Relaxed structures: FeCo5

In FeCo5, a fraction x of the Co atoms was replaced by Pd. Every composition used one cell of 6 atoms with 5 of these sites, and the atoms and the lattice relaxed.

FeCo5 (Cm), spin-polarized, relaxed in PBEsol (VASP):
{"group": "Cm", "cell": {"a": 9.069, "b": 2.458, "c": 5.846, "beta": 105.37}, "sites": [["Co", "2a", 0.0273, 0, 0.3038], ["Co", "2a", 0.138, 0.5, 0.0304], ["Co", "2a", 0.3086, 0, 0.3581], ["Co", "2a", 0.362, 0, 0.9734], ["Co", "2a", 0.4702, 0.5, 0.6955], ["Fe", "2a", 0.1939, 0.5, 0.6388]]}
